Hexagonal SmNi2Si3 from first principles

SmNi2Si3 was built from PrNi2Si3 (P6/mmm; itself made from PrNi2Al3 by substitution) by replacing Pr by Sm.

Structure relaxed by PBEsol in the program VASP. Relaxed separately: the machine-learned potential PET-OMat-S.

Computing times, on virtual CPUs of a shared server
Method | k-points | One run
PBEsol (VASP) | 9×9×10 | 8.6 min on 4 CPUs
PET-OMat-S | n/a | 1.2 s on 1 CPU
One run is the wall time to compute the 6-atom cell from scratch, at fixed geometry with those k-points, plus any analysis of its bands, orbitals and charges, which differs between methods.

The density of states is a broadened average over interpolated bands, and can be 20% or more from the value at the Fermi level itself. PBEsol: Without U the 4f levels lie too near the Fermi level. The spins were started parallel, and another order may lie lower.

The crystal is hexagonal (P6/mmm). Its primitive cell in extended XYZ format, in Å:
6
Lattice="5.1105 0 0 -2.5553 4.4258 0 0 0 3.7587" pbc="T T T"
Si 2.555 0 1.879
Si 1.278 2.213 1.879
Si -1.278 2.213 1.879
Ni 2.555 1.475 0
Ni 0 2.951 0
Sm 0 0 0

Property | PBEsol | PET-OMat-S
Formation energy (eV/atom) | −0.678 | −0.611
Spin moment per atom (μB) | 0.95 | n/a
Volume per atom (Å³) | 14.17 | 14.51
Bulk modulus (GPa) | n/a | 130
Density of states at E_F (states/eV per atom) | 1.61 | n/a

It has no band gap in PBEsol, and the states at the Fermi level are mainly Sm f.

At 0 K, PET-OMat-S finds no imaginary vibration in a supercell of 48 atoms.